Computed properties of Ca4Si2Se7S (Pm)

This crystal was modelled from Ca2SiS4 (Ama2) by replacing 87.5% of the S by Se in an ordered pattern.

r2SCAN: meta-GGA DFT (our DFT code), gave the structure
HSE06: hybrid DFT (VASP), at the r2SCAN geometry
PBEsol: plane-wave DFT (our DFT code), relaxed for itself

Computing times, on virtual CPUs of a shared AMD EPYC server
Method | k-points | One run
r2SCAN (our DFT code) | 3×5×5 | 2.7 min on 1 CPU
PBEsol (our DFT code) | 3×5×5 | 98 s on 1 CPU
r2SCAN+D3(BJ) (our DFT code) | 3×5×5 | 89 s on 1 CPU
r2SCANh (VASP) | 2×3×3 | not given
HSE06 (VASP) | 2×3×3 | not given
One run is the wall time to compute the 14-atom cell from scratch, at fixed geometry with those k-points, plus any analysis of its bands, orbitals and charges, which differs between methods.

The formation energy's elemental references include the S8 molecule.

The crystal is monoclinic (Pm). Its primitive cell in fractional coordinates:
a, b, c = 9.915, 6.2, 6.237 Å; α, β, γ = 110.74°, 90°, 90°
Si 0.25 0.2332 0.6866
Si 0.75 0.691 0.2301
Se 0.25 0.8818 0.7294
Se 0.25 0.1671 0.3027
Se 0.75 0.3043 0.1654
Se 0.0623 0.4223 0.8673
Se 0.9355 0.8699 0.4245
Se 0.4377 0.4223 0.8673
Se 0.5645 0.8699 0.4245
S 0.75 0.7291 0.9019
Ca 0.9956 0.9884 0.9918
Ca 0.5044 0.9884 0.9918
Ca 0.25 0.6378 0.2498
Ca 0.75 0.2658 0.6384

Property | Method and value
Band gap (eV) | r2SCAN gives 2.85, HSE06 gives 3.38, PBEsol gives 2.32
Formation energy (eV/atom) | r2SCAN gives −1.559, PBEsol gives −1.370
Volume per atom (Å³) | r2SCAN gives 25.61, PBEsol gives 24.61
Mean static permittivity | r2SCAN gives 12.7, PBEsol gives 13.3

In r2SCAN the gap is direct; the valence edge is mainly Se p; the conduction edge is mainly Se p and Si s.

At 0 K, r2SCAN finds no imaginary vibration at the zone centre, though the machine-learned potential PET-OMat-S finds a vibration that is very soft or unstable. Its r2SCAN energy of mixing from Ca2SiS4 and Ca2SiSe4 in the Ama2 structure is −7 meV/atom.